Relaxed structures: Mn2Co4GaSi

In Mn2Co4GaSi, every Si atom was replaced by Ge, Sn or Pb. Each began in the structure of Mn2Co4GaSi, and the atoms and the lattice relaxed within its symmetry.

Mn2Co4GaGe (R-3m), spin-polarized, relaxed in PBEsol:
{"group": "R-3m", "cell": {"a": 3.989, "c": 19.543}, "sites": [["Co", "6c", 0, 0, 0.1237], ["Co", "6c", 0, 0, 0.3738], ["Ga", "3b", 0, 0, 0.5], ["Ge", "3a", 0, 0, 0], ["Mn", "6c", 0, 0, 0.2486]]}
